Relaxed structures: CdMnTe2

In CdMnTe2, every Te atom was replaced by S or Se. Each began in the structure of CdMnTe2, and the atoms and the lattice relaxed within its symmetry.

CdMnTe2 (Pmm2), spin-polarized, not the ground state, relaxed in HSE06:
{"group": "Pmm2", "cell": {"a": 4.593, "b": 4.593, "c": 19.378}, "sites": [["Cd", "1a", 0, 0, 0.003], ["Cd", "1d", 0.5, 0.5, 0.4987], ["Cd", "1d", 0.5, 0.5, 0.8315], ["Mn", "1a", 0, 0, 0.332], ["Mn", "1a", 0, 0, 0.6651], ["Mn", "1d", 0.5, 0.5, 0.1697], ["Te", "1b", 0, 0.5, 0.0893], ["Te", "1b", 0, 0.5, 0.4124], ["Te", "1b", 0, 0.5, 0.7452], ["Te", "1c", 0.5, 0, 0.2508], ["Te", "1c", 0.5, 0, 0.5849], ["Te", "1c", 0.5, 0, 0.9173]]}

CdMnTe2 (Pmm2), spin-polarized, not the ground state, relaxed in PBE0:
{"group": "Pmm2", "cell": {"a": 4.59, "b": 4.59, "c": 19.369}, "sites": [["Cd", "1a", 0, 0, 0.0029], ["Cd", "1d", 0.5, 0.5, 0.4987], ["Cd", "1d", 0.5, 0.5, 0.8316], ["Mn", "1a", 0, 0, 0.3321], ["Mn", "1a", 0, 0, 0.6651], ["Mn", "1d", 0.5, 0.5, 0.1696], ["Te", "1b", 0, 0.5, 0.0892], ["Te", "1b", 0, 0.5, 0.4125], ["Te", "1b", 0, 0.5, 0.7453], ["Te", "1c", 0.5, 0, 0.2508], ["Te", "1c", 0.5, 0, 0.5849], ["Te", "1c", 0.5, 0, 0.9173]]}

CdMnS2 (Pmm2), spin-polarized, not the ground state, relaxed in PBEsol:
{"group": "Pmm2", "cell": {"a": 4.026, "b": 4.026, "c": 16.91}, "sites": [["Cd", "1a", 0, 0, 0.0069], ["Cd", "1d", 0.5, 0.5, 0.4971], ["Cd", "1d", 0.5, 0.5, 0.8291], ["Mn", "1a", 0, 0, 0.3307], ["Mn", "1a", 0, 0, 0.6631], ["Mn", "1d", 0.5, 0.5, 0.1732], ["S", "1b", 0, 0.5, 0.0965], ["S", "1b", 0, 0.5, 0.4074], ["S", "1b", 0, 0.5, 0.7394], ["S", "1c", 0.5, 0, 0.2519], ["S", "1c", 0.5, 0, 0.5867], ["S", "1c", 0.5, 0, 0.918]]}

CdMnS2 (Pmm2), spin-polarized, not the ground state, relaxed in r2SCAN:
{"group": "Pmm2", "cell": {"a": 4.072, "b": 4.072, "c": 17.184}, "sites": [["Cd", "1a", 0, 0, 0.9941], ["Cd", "1d", 0.5, 0.5, 0.1702], ["Cd", "1d", 0.5, 0.5, 0.5026], ["Mn", "1a", 0, 0, 0.3364], ["Mn", "1a", 0, 0, 0.669], ["Mn", "1d", 0.5, 0.5, 0.8277], ["S", "1b", 0, 0.5, 0.0821], ["S", "1b", 0, 0.5, 0.414], ["S", "1b", 0, 0.5, 0.7484], ["S", "1c", 0.5, 0, 0.2588], ["S", "1c", 0.5, 0, 0.5912], ["S", "1c", 0.5, 0, 0.9055]]}

CdMnS2 (Pmm2), spin-polarized, not the ground state, relaxed in r2SCAN+rVV10:
{"group": "Pmm2", "cell": {"a": 4.056, "b": 4.056, "c": 17.097}, "sites": [["Cd", "1a", 0, 0, 0.9941], ["Cd", "1d", 0.5, 0.5, 0.1702], ["Cd", "1d", 0.5, 0.5, 0.5026], ["Mn", "1a", 0, 0, 0.3364], ["Mn", "1a", 0, 0, 0.6691], ["Mn", "1d", 0.5, 0.5, 0.8276], ["S", "1b", 0, 0.5, 0.0821], ["S", "1b", 0, 0.5, 0.414], ["S", "1b", 0, 0.5, 0.7484], ["S", "1c", 0.5, 0, 0.2589], ["S", "1c", 0.5, 0, 0.5912], ["S", "1c", 0.5, 0, 0.9054]]}

CdMnS2 (Pmm2), spin-polarized, not the ground state, relaxed in PBE0:
{"group": "Pmm2", "cell": {"a": 4.088, "b": 4.088, "c": 17.246}, "sites": [["Cd", "1a", 0, 0, 0.995], ["Cd", "1d", 0.5, 0.5, 0.1696], ["Cd", "1d", 0.5, 0.5, 0.5022], ["Mn", "1a", 0, 0, 0.3359], ["Mn", "1a", 0, 0, 0.6687], ["Mn", "1d", 0.5, 0.5, 0.8286], ["S", "1b", 0, 0.5, 0.0823], ["S", "1b", 0, 0.5, 0.4146], ["S", "1b", 0, 0.5, 0.7486], ["S", "1c", 0.5, 0, 0.2572], ["S", "1c", 0.5, 0, 0.5899], ["S", "1c", 0.5, 0, 0.9073]]}

CdMnSe2 (Pmm2), spin-polarized, not the ground state, relaxed in PBEsol:
{"group": "Pmm2", "cell": {"a": 4.218, "b": 4.218, "c": 17.698}, "sites": [["Cd", "1a", 0, 0, 0.006], ["Cd", "1d", 0.5, 0.5, 0.4974], ["Cd", "1d", 0.5, 0.5, 0.8296], ["Mn", "1a", 0, 0, 0.3309], ["Mn", "1a", 0, 0, 0.6635], ["Mn", "1d", 0.5, 0.5, 0.1725], ["Se", "1b", 0, 0.5, 0.0952], ["Se", "1b", 0, 0.5, 0.4083], ["Se", "1b", 0, 0.5, 0.7404], ["Se", "1c", 0.5, 0, 0.2517], ["Se", "1c", 0.5, 0, 0.5865], ["Se", "1c", 0.5, 0, 0.9178]]}

CdMnSe2 (Pmm2), spin-polarized, not the ground state, relaxed in r2SCAN:
{"group": "Pmm2", "cell": {"a": 4.262, "b": 4.262, "c": 17.978}, "sites": [["Cd", "1a", 0, 0, 0.0051], ["Cd", "1d", 0.5, 0.5, 0.4978], ["Cd", "1d", 0.5, 0.5, 0.8303], ["Mn", "1a", 0, 0, 0.3312], ["Mn", "1a", 0, 0, 0.664], ["Mn", "1d", 0.5, 0.5, 0.1716], ["Se", "1b", 0, 0.5, 0.0931], ["Se", "1b", 0, 0.5, 0.4097], ["Se", "1b", 0, 0.5, 0.7423], ["Se", "1c", 0.5, 0, 0.2514], ["Se", "1c", 0.5, 0, 0.5857], ["Se", "1c", 0.5, 0, 0.9177]]}

CdMnSe2 (Pmm2), spin-polarized, not the ground state, relaxed in r2SCAN+rVV10:
{"group": "Pmm2", "cell": {"a": 4.243, "b": 4.243, "c": 17.874}, "sites": [["Cd", "1a", 0, 0, 0.9949], ["Cd", "1d", 0.5, 0.5, 0.1697], ["Cd", "1d", 0.5, 0.5, 0.5023], ["Mn", "1a", 0, 0, 0.336], ["Mn", "1a", 0, 0, 0.6688], ["Mn", "1d", 0.5, 0.5, 0.8284], ["Se", "1b", 0, 0.5, 0.0823], ["Se", "1b", 0, 0.5, 0.4142], ["Se", "1b", 0, 0.5, 0.7486], ["Se", "1c", 0.5, 0, 0.2578], ["Se", "1c", 0.5, 0, 0.5903], ["Se", "1c", 0.5, 0, 0.9068]]}

CdMnSe2 (Pmm2), spin-polarized, not the ground state, relaxed in PBE0:
{"group": "Pmm2", "cell": {"a": 4.279, "b": 4.279, "c": 18.05}, "sites": [["Cd", "1a", 0, 0, 0.9958], ["Cd", "1d", 0.5, 0.5, 0.1691], ["Cd", "1d", 0.5, 0.5, 0.5019], ["Mn", "1a", 0, 0, 0.3355], ["Mn", "1a", 0, 0, 0.6684], ["Mn", "1d", 0.5, 0.5, 0.8292], ["Se", "1b", 0, 0.5, 0.0824], ["Se", "1b", 0, 0.5, 0.4148], ["Se", "1b", 0, 0.5, 0.7488], ["Se", "1c", 0.5, 0, 0.2563], ["Se", "1c", 0.5, 0, 0.5891], ["Se", "1c", 0.5, 0, 0.9086]]}
